Relaxed structures: GaAl6P7

A uniaxial stress strained GaAl6P7 along [1-100]. Positive strain is tensile. Indices refer to the conventional cell of the ordered crystal (R3m). On the cubic axes of the simpler crystal in which Al and Ga aren't told apart, [1-100] is of the type <211>. The atoms and the rest of the lattice relaxed, so that the only stress is the imposed one.

GaAl6P7 (R3m), +1% uniaxial strain along [1-100], relaxed in PBEsol (VASP):
{"group": "Cm", "cell": {"a": 6.763, "b": 3.853, "c": 22.152, "beta": 95.59}, "sites": [["Al", "2a", 0.0004, 0, 0.9998], ["Al", "2a", 0.0716, 0.5, 0.7137], ["Al", "2a", 0.1435, 0, 0.4288], ["Al", "2a", 0.2148, 0.5, 0.1428], ["Al", "2a", 0.286, 0, 0.8568], ["Al", "2a", 0.4292, 0, 0.2859], ["Ga", "2a", 0.3576, 0.5, 0.5713], ["P", "2a", 0.0353, 0, 0.1073], ["P", "2a", 0.1065, 0.5, 0.8212], ["P", "2a", 0.1783, 0, 0.5361], ["P", "2a", 0.2496, 0.5, 0.2503], ["P", "2a", 0.3209, 0, 0.9643], ["P", "2a", 0.3922, 0.5, 0.6784], ["P", "2a", 0.464, 0, 0.3934]]}

GaAl6P7 (R3m), +2% uniaxial strain along [1-100], relaxed in PBEsol (VASP):
{"group": "Cm", "cell": {"a": 6.83, "b": 3.841, "c": 22.103, "beta": 95.44}, "sites": [["Al", "2a", 0.0009, 0, 0.9997], ["Al", "2a", 0.072, 0.5, 0.7136], ["Al", "2a", 0.144, 0, 0.4286], ["Al", "2a", 0.2153, 0.5, 0.1427], ["Al", "2a", 0.2864, 0, 0.8567], ["Al", "2a", 0.4296, 0, 0.2857], ["Ga", "2a", 0.3579, 0.5, 0.5712], ["P", "2a", 0.0349, 0, 0.1074], ["P", "2a", 0.106, 0.5, 0.8214], ["P", "2a", 0.1779, 0, 0.5361], ["P", "2a", 0.2492, 0.5, 0.2504], ["P", "2a", 0.3205, 0, 0.9644], ["P", "2a", 0.3917, 0.5, 0.6785], ["P", "2a", 0.4637, 0, 0.3935]]}

GaAl6P7 (R3m), +3% uniaxial strain along [1-100], relaxed in PBEsol (VASP):
{"group": "Cm", "cell": {"a": 6.897, "b": 3.83, "c": 22.053, "beta": 95.29}, "sites": [["Al", "2a", 0.0013, 0, 0.9996], ["Al", "2a", 0.0723, 0.5, 0.7135], ["Al", "2a", 0.1445, 0, 0.4285], ["Al", "2a", 0.2157, 0.5, 0.1426], ["Al", "2a", 0.2868, 0, 0.8566], ["Al", "2a", 0.4301, 0, 0.2856], ["Ga", "2a", 0.3581, 0.5, 0.5711], ["P", "2a", 0.0345, 0, 0.1075], ["P", "2a", 0.1056, 0.5, 0.8215], ["P", "2a", 0.1775, 0, 0.5362], ["P", "2a", 0.2489, 0.5, 0.2505], ["P", "2a", 0.3201, 0, 0.9645], ["P", "2a", 0.3912, 0.5, 0.6787], ["P", "2a", 0.4634, 0, 0.3936]]}

GaAl6P7 (R3m), +3% uniaxial strain along [1-100], other dimensions held, relaxed in PBEsol (VASP):
{"group": "Cm", "cell": {"a": 6.897, "b": 3.866, "c": 22.207, "beta": 95.94}, "sites": [["Al", "2a", 0.0012, 0, 0.9996], ["Al", "2a", 0.0725, 0.5, 0.7135], ["Al", "2a", 0.1442, 0, 0.4285], ["Al", "2a", 0.2156, 0.5, 0.1426], ["Al", "2a", 0.2868, 0, 0.8566], ["Al", "2a", 0.4299, 0, 0.2856], ["Ga", "2a", 0.3581, 0.5, 0.5712], ["P", "2a", 0.0346, 0, 0.1075], ["P", "2a", 0.1058, 0.5, 0.8215], ["P", "2a", 0.1775, 0, 0.5362], ["P", "2a", 0.2489, 0.5, 0.2505], ["P", "2a", 0.3202, 0, 0.9645], ["P", "2a", 0.3916, 0.5, 0.6786], ["P", "2a", 0.4632, 0, 0.3935]]}
